CsTaO3 (Cmmm)

CsTaO3 was derived from KTaO3 (Cmmm) by replacing K by Cs.

HSE06: hybrid DFT (our DFT code), gave the structure
r2SCAN: meta-GGA DFT (our DFT code), relaxed for itself
SevenNet-l3i5: machine-learned potential, relaxed for itself
MGGAC: meta-GGA DFT (VASP), at the HSE06 geometry

Computing times, on virtual CPUs of a shared AMD EPYC server
Method | k-points | One run
HSE06 (our DFT code) | 5×5×6 | 76 s on 2 CPUs
HSE06 (VASP) | 3×3×4 | not given
r2SCAN (our DFT code) | 5×5×6 | 45 s on 1 CPU
mBJ (VASP) | 5×5×6 | not given
MGGAC (VASP) | 5×5×6 | not given
HSE03 (our DFT code) | 3×3×3 | 51 s on 1 CPU
SevenNet-l3i5 | n/a | 1 s on 1 CPU
One run is the wall time to compute the 10-atom cell from scratch, at fixed geometry with those k-points, plus any analysis of its bands, orbitals and charges, which differs between methods. Semilocal runs correct the energies, forces and stresses of HSE06 (VASP) for a coarse k-mesh, and a single run's time leaves them out.

A machine-learned potential finds that this structure, once disturbed, distorts and gains at least 110 meV per atom. MGGAC is a meta-GGA whose exchange comes from a model hole and depends on the kinetic energy density alone.

The crystal is orthorhombic (Cmmm). Its primitive cell in POSCAR format:
CsTaO3
1.0
3.0842 -6.0045 0
3.0842 6.0045 0
0 0 3.9906
O Cs Ta
6 2 2
Direct
0 0.5 0.5
0.5 0 0.5
0.3017 0.3017 0.5
0.6983 0.6983 0.5
0.6364 0.3636 0
0.3636 0.6364 0
0.8708 0.1292 0
0.1292 0.8708 0
0.6309 0.3691 0.5
0.3691 0.6309 0.5

Ta has 6 O at 1.99 to 2.10 Å.

At 0 K, PBEsol in our DFT code finds it unstable, with imaginary vibration at the zone centre (down to 154i cm⁻¹).

Property | Method and value
Band gap (eV) | HSE06 gives 3.40, r2SCAN gives 2.44, MGGAC gives 2.54
Formation energy (eV/atom) | HSE06 gives −2.492, r2SCAN gives −2.683, SevenNet-l3i5 gives −2.447
Volume per atom (Å³) | HSE06 gives 14.78, r2SCAN gives 14.85, SevenNet-l3i5 gives 15.16
Harmonic-mean electron mass (m_e) | r2SCAN gives 0.496
Highest TO phonon at Γ (cm⁻¹) | SevenNet-l3i5 gives 651

In HSE06 the gap is indirect.